Relaxed structures: ScInAl2N4

In ScInAl2N4, every In atom was replaced by Ga or Y. Each began in the structure of ScInAl2N4, and the atoms and the lattice relaxed within its symmetry.

ScInAl2N4 (P2/m), relaxed in LDA (ABINIT):
{"group": "P2/m", "cell": {"a": 5.192, "b": 3.028, "c": 5.274, "beta": 109.18}, "sites": [["Al", "1b", 0, 0.5, 0], ["Al", "1d", 0.5, 0, 0], ["In", "1c", 0, 0, 0.5], ["N", "2m", 0.2479, 0, 0.2272], ["N", "2n", 0.2623, 0.5, 0.7829], ["Sc", "1h", 0.5, 0.5, 0.5]]}

ScInAl2N4 (P2/m), relaxed in TM (VASP):
{"group": "P2/m", "cell": {"a": 5.256, "b": 3.06, "c": 5.336, "beta": 109.22}, "sites": [["Al", "1b", 0, 0.5, 0], ["Al", "1d", 0.5, 0, 0], ["In", "1c", 0, 0, 0.5], ["N", "2m", 0.2465, 0, 0.2251], ["N", "2n", 0.263, 0.5, 0.7848], ["Sc", "1h", 0.5, 0.5, 0.5]]}

ScInAl2N4 (P2/m), relaxed in HSE06 (VASP):
{"group": "P2/m", "cell": {"a": 5.249, "b": 3.056, "c": 5.314, "beta": 109.21}, "sites": [["Al", "1b", 0, 0.5, 0], ["Al", "1d", 0.5, 0, 0], ["In", "1c", 0, 0, 0.5], ["N", "2m", 0.2471, 0, 0.2274], ["N", "2n", 0.2616, 0.5, 0.7817], ["Sc", "1h", 0.5, 0.5, 0.5]]}

ScGaAl2N4 (P2/m), relaxed in LDA (ABINIT):
{"group": "P2/m", "cell": {"a": 5.065, "b": 2.957, "c": 5.117, "beta": 109.23}, "sites": [["Al", "1b", 0, 0.5, 0], ["Al", "1d", 0.5, 0, 0], ["Ga", "1c", 0, 0, 0.5], ["N", "2m", 0.2407, 0, 0.2317], ["N", "2n", 0.2471, 0.5, 0.7665], ["Sc", "1h", 0.5, 0.5, 0.5]]}

ScGaAl2N4 (P2/m), relaxed in TM (VASP):
{"group": "P2/m", "cell": {"a": 5.125, "b": 2.99, "c": 5.18, "beta": 109.16}, "sites": [["Al", "1b", 0, 0.5, 0], ["Al", "1d", 0.5, 0, 0], ["Ga", "1c", 0, 0, 0.5], ["N", "2m", 0.2391, 0, 0.2299], ["N", "2n", 0.248, 0.5, 0.769], ["Sc", "1h", 0.5, 0.5, 0.5]]}

ScGaAl2N4 (P2/m), relaxed in HSE06 (VASP):
{"group": "P2/m", "cell": {"a": 5.117, "b": 2.984, "c": 5.161, "beta": 109.19}, "sites": [["Al", "1b", 0, 0.5, 0], ["Al", "1d", 0.5, 0, 0], ["Ga", "1c", 0, 0, 0.5], ["N", "2m", 0.24, 0, 0.2319], ["N", "2n", 0.2472, 0.5, 0.7665], ["Sc", "1h", 0.5, 0.5, 0.5]]}

ScYAl2N4 (P2/m), relaxed in TM (VASP):
{"group": "P2/m", "cell": {"a": 5.339, "b": 3.125, "c": 5.413, "beta": 109.67}, "sites": [["Al", "1b", 0, 0.5, 0], ["Al", "1c", 0, 0, 0.5], ["N", "2m", 0.2238, 0, 0.2496], ["N", "2n", 0.2199, 0.5, 0.7311], ["Sc", "1h", 0.5, 0.5, 0.5], ["Y", "1d", 0.5, 0, 0]]}

ScYAl2N4 (P2/m), relaxed in HSE06 (VASP):
{"group": "P2/m", "cell": {"a": 5.331, "b": 3.117, "c": 5.399, "beta": 109.64}, "sites": [["Al", "1b", 0, 0.5, 0], ["Al", "1c", 0, 0, 0.5], ["N", "2m", 0.2257, 0, 0.25], ["N", "2n", 0.2216, 0.5, 0.7321], ["Sc", "1h", 0.5, 0.5, 0.5], ["Y", "1d", 0.5, 0, 0]]}

ScGaAl2N4 (P2/m), held on the lattice of ScInAl2N4, relaxed in r2SCAN (VASP):
{"group": "P2/m", "cell": {"a": 5.258, "b": 3.062, "c": 5.333, "beta": 109.18}, "sites": [["Al", "1b", 0, 0.5, 0], ["Al", "1d", 0.5, 0, 0], ["Ga", "1c", 0, 0, 0.5], ["N", "2m", 0.2407, 0, 0.2312], ["N", "2n", 0.2471, 0.5, 0.7673], ["Sc", "1h", 0.5, 0.5, 0.5]]}

ScGaAl2N4 (P2/m), held on the lattice of ScInAl2N4, relaxed in PBEsol (VASP):
{"group": "P2/m", "cell": {"a": 5.247, "b": 3.058, "c": 5.324, "beta": 109.21}, "sites": [["Al", "1b", 0, 0.5, 0], ["Al", "1d", 0.5, 0, 0], ["Ga", "1c", 0, 0, 0.5], ["N", "2m", 0.242, 0, 0.2323], ["N", "2n", 0.2469, 0.5, 0.7668], ["Sc", "1h", 0.5, 0.5, 0.5]]}

ScGaAl2N4 (P2/m), held on the lattice of ScInAl2N4, relaxed in LDA (ABINIT):
{"group": "P2/m", "cell": {"a": 5.192, "b": 3.028, "c": 5.274, "beta": 109.18}, "sites": [["Al", "1b", 0, 0.5, 0], ["Al", "1d", 0.5, 0, 0], ["Ga", "1c", 0, 0, 0.5], ["N", "2m", 0.2421, 0, 0.2323], ["N", "2n", 0.2467, 0.5, 0.7664], ["Sc", "1h", 0.5, 0.5, 0.5]]}

ScGaAl2N4 (P2/m), held on the lattice of ScInAl2N4, relaxed in TM (VASP):
{"group": "P2/m", "cell": {"a": 5.256, "b": 3.06, "c": 5.336, "beta": 109.22}, "sites": [["Al", "1b", 0, 0.5, 0], ["Al", "1d", 0.5, 0, 0], ["Ga", "1c", 0, 0, 0.5], ["N", "2m", 0.2398, 0, 0.2309], ["N", "2n", 0.2482, 0.5, 0.7695], ["Sc", "1h", 0.5, 0.5, 0.5]]}

ScGaAl2N4 (P2/m), held on the lattice of ScInAl2N4, relaxed in HSE06 (VASP):
{"group": "P2/m", "cell": {"a": 5.249, "b": 3.056, "c": 5.313, "beta": 109.21}, "sites": [["Al", "1b", 0, 0.5, 0], ["Al", "1d", 0.5, 0, 0], ["Ga", "1c", 0, 0, 0.5], ["N", "2m", 0.2409, 0, 0.2328], ["N", "2n", 0.2471, 0.5, 0.7665], ["Sc", "1h", 0.5, 0.5, 0.5]]}
